Relaxed structures: Pb3Ti2O5F4

Hydrostatic pressure was applied to Pb3Ti2O5F4. The atoms and the lattice relaxed at each pressure.

Pb3Ti2O5F4 (I4/mmm), unstable to distortion according to a learned potential, relaxed in r2SCAN (VASP):
{"group": "I4/mmm", "cell": {"a": 3.908, "c": 23.565}, "sites": [["F", "4d", 0, 0.5, 0.25], ["F", "4e", 0, 0, 0.3334], ["O", "2b", 0, 0, 0.5], ["O", "8g", 0, 0.5, 0.0845], ["Pb", "2a", 0, 0, 0], ["Pb", "4e", 0, 0, 0.1845], ["Ti", "4e", 0, 0, 0.418]]}

Pb3Ti2O5F4 (I4/mmm), unstable to distortion according to a learned potential, relaxed in PBEsol (Quantum ESPRESSO):
{"group": "I4/mmm", "cell": {"a": 3.891, "c": 23.398}, "sites": [["F", "4d", 0, 0.5, 0.25], ["F", "4e", 0, 0, 0.3334], ["O", "2b", 0, 0, 0.5], ["O", "8g", 0, 0.5, 0.0846], ["Pb", "2a", 0, 0, 0], ["Pb", "4e", 0, 0, 0.1839], ["Ti", "4e", 0, 0, 0.4179]]}

Pb3Ti2O5F4 (I4/mmm), at 4 GPa, relaxed in r2SCAN (VASP):
{"group": "I4/mmm", "cell": {"a": 3.883, "c": 23.162}, "sites": [["F", "4d", 0, 0.5, 0.25], ["F", "4e", 0, 0, 0.3317], ["O", "2b", 0, 0, 0.5], ["O", "8g", 0, 0.5, 0.0854], ["Pb", "2a", 0, 0, 0], ["Pb", "4e", 0, 0, 0.1842], ["Ti", "4e", 0, 0, 0.417]]}

Pb3Ti2O5F4 (I4/mmm), at 4 GPa, relaxed in PBEsol (Quantum ESPRESSO):
{"group": "I4/mmm", "cell": {"a": 3.867, "c": 22.968}, "sites": [["F", "4d", 0, 0.5, 0.25], ["F", "4e", 0, 0, 0.3315], ["O", "2b", 0, 0, 0.5], ["O", "8g", 0, 0.5, 0.0857], ["Pb", "2a", 0, 0, 0], ["Pb", "4e", 0, 0, 0.1836], ["Ti", "4e", 0, 0, 0.4168]]}

Pb3Ti2O5F4 (I4/mmm), at 8 GPa, relaxed in r2SCAN (VASP):
{"group": "I4/mmm", "cell": {"a": 3.862, "c": 22.791}, "sites": [["F", "4d", 0, 0.5, 0.25], ["F", "4e", 0, 0, 0.33], ["O", "2b", 0, 0, 0.5], ["O", "8g", 0, 0.5, 0.0863], ["Pb", "2a", 0, 0, 0], ["Pb", "4e", 0, 0, 0.184], ["Ti", "4e", 0, 0, 0.416]]}

Pb3Ti2O5F4 (I4/mmm), at 8 GPa, relaxed in PBEsol (Quantum ESPRESSO):
{"group": "I4/mmm", "cell": {"a": 3.845, "c": 22.611}, "sites": [["F", "4d", 0, 0.5, 0.25], ["F", "4e", 0, 0, 0.3299], ["O", "2b", 0, 0, 0.5], ["O", "8g", 0, 0.5, 0.0865], ["Pb", "2a", 0, 0, 0], ["Pb", "4e", 0, 0, 0.1834], ["Ti", "4e", 0, 0, 0.4159]]}

Pb3Ti2O5F4 (I4/mmm), at 16 GPa, relaxed in r2SCAN (VASP):
{"group": "I4/mmm", "cell": {"a": 3.824, "c": 22.218}, "sites": [["F", "4d", 0, 0.5, 0.25], ["F", "4e", 0, 0, 0.3275], ["O", "2b", 0, 0, 0.5], ["O", "8g", 0, 0.5, 0.0875], ["Pb", "2a", 0, 0, 0], ["Pb", "4e", 0, 0, 0.1837], ["Ti", "4e", 0, 0, 0.4147]]}

Pb3Ti2O5F4 (I4/mmm), at 16 GPa, relaxed in PBEsol (Quantum ESPRESSO):
{"group": "I4/mmm", "cell": {"a": 3.808, "c": 22.026}, "sites": [["F", "4d", 0, 0.5, 0.25], ["F", "4e", 0, 0, 0.3273], ["O", "2b", 0, 0, 0.5], ["O", "8g", 0, 0.5, 0.0877], ["Pb", "2a", 0, 0, 0], ["Pb", "4e", 0, 0, 0.1831], ["Ti", "4e", 0, 0, 0.4144]]}
